Relaxed structures: SrIr2B2

In SrIr2B2, every Ir atom was replaced by Co, Pd, Pt or Au. Each began in the structure of SrIr2B2, and the atoms and the lattice relaxed within its symmetry.

SrCo2B2 (Fddd), relaxed in PBEsol (VASP):
{"group": "Fddd", "origin": 2, "cell": {"a": 5.674, "b": 8.809, "c": 10.061}, "sites": [["B", "16f", 0.125, 0.2956, 0.125], ["Co", "16g", 0.125, 0.125, 0.2525], ["Sr", "8b", 0.125, 0.125, 0.625]]}

SrPd2B2 (Fddd), relaxed in PBEsol (VASP):
{"group": "Fddd", "origin": 2, "cell": {"a": 6.231, "b": 9.948, "c": 10.098}, "sites": [["B", "16f", 0.125, 0.296, 0.125], ["Pd", "16g", 0.125, 0.125, 0.2609], ["Sr", "8b", 0.125, 0.125, 0.625]]}

SrPt2B2 (Fddd), unstable to distortion according to a learned potential, relaxed in PBEsol (VASP):
{"group": "Fddd", "origin": 2, "cell": {"a": 6.246, "b": 9.994, "c": 10.151}, "sites": [["B", "16g", 0.125, 0.125, 0.4564], ["Pt", "16f", 0.125, 0.2646, 0.625], ["Sr", "8a", 0.125, 0.125, 0.125]]}

SrAu2B2 (Fddd), unstable to distortion according to a learned potential, relaxed in PBEsol (VASP):
{"group": "Fddd", "origin": 2, "cell": {"a": 5.805, "b": 10.34, "c": 11.099}, "sites": [["Au", "16f", 0.125, 0.2944, 0.625], ["B", "16g", 0.125, 0.125, 0.4971], ["Sr", "8a", 0.125, 0.125, 0.125]]}

SrAu2B2 (Fddd), held on the lattice of SrIr2B2, relaxed in r2SCAN (VASP):
{"group": "Fddd", "origin": 2, "cell": {"a": 6.067, "b": 9.436, "c": 10.742}, "sites": [["Au", "16g", 0.125, 0.125, 0.3249], ["B", "16f", 0.125, 0.0355, 0.125], ["Sr", "8b", 0.125, 0.125, 0.625]]}

SrAu2B2 (Fddd), held on the lattice of SrIr2B2, relaxed in PBEsol (VASP):
{"group": "Fddd", "origin": 2, "cell": {"a": 6.038, "b": 9.363, "c": 10.699}, "sites": [["Au", "16g", 0.125, 0.125, 0.3208], ["B", "16f", 0.125, 0.0333, 0.125], ["Sr", "8b", 0.125, 0.125, 0.625]]}
